Relaxed structures: ZrTiN

Films of ZrTiN with (100) faces were cut to different thicknesses. Each has the bulk's composition, and bare surfaces. Indices refer to the conventional cell of the ordered crystal (Cmmm). The in-plane lattice was held at the bulk's, and all atoms relaxed.

The (100) surface of ZrTiN (Cmmm), 3.5 Å film, relaxed in PBEsol:
6
Lattice="3.1428 0 0 0 7.6102 0 0 0 15.7552" pbc="T T F"
Ti 1.571 3.805 6.613
N 1.571 0 7.878
Zr 0 1.519 7.878
N 0 3.805 7.878
Zr 0 6.091 7.878
Ti 1.571 3.805 9.142

The (100) surface of ZrTiN (Cmmm), 6.9 Å film, relaxed in PBEsol:
12
Lattice="3.1428 0 0 0 7.6102 0 0 0 19.2294" pbc="T T F"
Ti 1.571 3.805 6.628
N 0 3.805 7.847
N 1.571 0 7.859
Zr 0 1.542 7.896
Zr 0 6.068 7.896
Ti 1.571 3.805 9.243
Ti 1.571 0 9.986
Zr 0 2.263 11.333
Zr 0 5.347 11.333
N 0 0 11.382
N 1.571 3.805 11.371
Ti 1.571 0 12.601

The (100) surface of ZrTiN (Cmmm), 10.4 Å film, relaxed in PBEsol:
18
Lattice="3.1428 0 0 0 7.6102 0 0 0 22.7036" pbc="T T F"
Ti 1.571 3.805 6.639
N 1.571 0 7.836
Zr 0 1.543 7.878
N 0 3.805 7.877
Zr 0 6.068 7.878
Ti 1.571 3.805 9.264
Ti 1.571 0 9.985
N 0 0 11.352
Zr 0 2.218 11.352
N 1.571 3.805 11.352
Zr 0 5.392 11.352
Ti 1.571 0 12.718
Ti 1.571 3.805 13.439
Zr 0 1.543 14.825
N 0 3.805 14.826
Zr 0 6.068 14.825
N 1.571 0 14.868
Ti 1.571 3.805 16.065

The (100) surface of ZrTiN (Cmmm), 13.9 Å film, relaxed in PBEsol:
24
Lattice="3.1428 0 0 0 7.6102 0 0 0 26.1778" pbc="T T F"
Ti 1.571 3.805 6.637
N 1.571 0 7.837
Zr 0 1.542 7.882
N 0 3.805 7.873
Zr 0 6.068 7.882
Ti 1.571 3.805 9.263
Ti 1.571 0 9.987
Zr 0 2.222 11.345
N 1.571 3.805 11.348
Zr 0 5.388 11.345
N 0 0 11.363
Ti 1.571 0 12.728
Ti 1.571 3.805 13.45
N 1.571 0 14.83
Zr 0 1.583 14.833
N 0 3.805 14.815
Zr 0 6.027 14.833
Ti 1.571 3.805 16.191
Ti 1.571 0 16.915
N 0 0 18.305
Zr 0 2.263 18.296
N 1.571 3.805 18.341
Zr 0 5.347 18.296
Ti 1.571 0 19.541
